Relaxed structures: BeCd2HgSe4

In BeCd2HgSe4, one Se atom in 16 (next to 2 Be and 2 Cd) was replaced by P, As or Bi. All runs used one cell of 32 atoms, in which the atoms and the lattice relaxed.

P substituting for Se (next to 2 Be and 2 Cd) in BeCd2HgSe4 (Pmm2), 1 in 16, relaxed in PBEsol (VASP):
{"group": "Fmm2", "cell": {"a": 16.218, "b": 16.431, "c": 11.901}, "sites": [["Be", "8d", 0.1194, 0, 0.623], ["Be", "8d", 0.1255, 0, 0.127], ["Cd", "8c", 0, 0.1032, 0.3848], ["Cd", "8c", 0, 0.1139, 0.8752], ["Cd", "16e", 0.2491, 0.1128, 0.3753], ["Hg", "16e", 0.1236, 0.2497, 0.1274], ["P", "4a", 0, 0, 0.5384], ["Se", "4a", 0, 0, 0.0304], ["Se", "8b", 0.25, 0.25, 0.4863], ["Se", "8c", 0, 0.2477, 0.4834], ["Se", "8d", 0.2493, 0, 0.5317], ["Se", "16e", 0.1228, 0.1096, 0.2376], ["Se", "16e", 0.1252, 0.1098, 0.7367]]}

As substituting for Se (next to 2 Be and 2 Cd) in BeCd2HgSe4 (Pmm2), 1 in 16, relaxed in PBEsol (VASP):
{"group": "Fmm2", "cell": {"a": 16.299, "b": 16.406, "c": 11.946}, "sites": [["As", "4a", 0, 0, 0.5414], ["Be", "8d", 0.1248, 0, 0.627], ["Be", "8d", 0.1252, 0, 0.1263], ["Cd", "8c", 0, 0.1038, 0.3786], ["Cd", "8c", 0, 0.1145, 0.8758], ["Cd", "16e", 0.2482, 0.1131, 0.3757], ["Hg", "16e", 0.1238, 0.2495, 0.6264], ["Se", "4a", 0, 0, 0.0303], ["Se", "8b", 0.25, 0.25, 0.4869], ["Se", "8c", 0, 0.2465, 0.4839], ["Se", "8d", 0.2498, 0, 0.0317], ["Se", "16e", 0.1238, 0.1099, 0.2361], ["Se", "16e", 0.1258, 0.1102, 0.7388]]}

Bi substituting for Se (next to 2 Be and 2 Cd) in BeCd2HgSe4 (Pmm2), 1 in 16, spin-polarized, relaxed in PBEsol (VASP):
{"group": "Fmm2", "cell": {"a": 16.274, "b": 16.583, "c": 12.082}, "sites": [["Be", "8c", 0, 0.1247, 0.1259], ["Be", "8c", 0, 0.1394, 0.6111], ["Bi", "4a", 0, 0, 0.6983], ["Cd", "8d", 0.1019, 0, 0.89], ["Cd", "8d", 0.1166, 0, 0.372], ["Cd", "16e", 0.1143, 0.2455, 0.8732], ["Hg", "16e", 0.2469, 0.1231, 0.6277], ["Se", "4a", 0, 0, 0.2194], ["Se", "8b", 0.25, 0.25, 0.2599], ["Se", "8c", 0, 0.247, 0.2179], ["Se", "8d", 0.2407, 0, 0.767], ["Se", "16e", 0.111, 0.1266, 0.0182], ["Se", "16e", 0.1113, 0.1278, 0.5045]]}
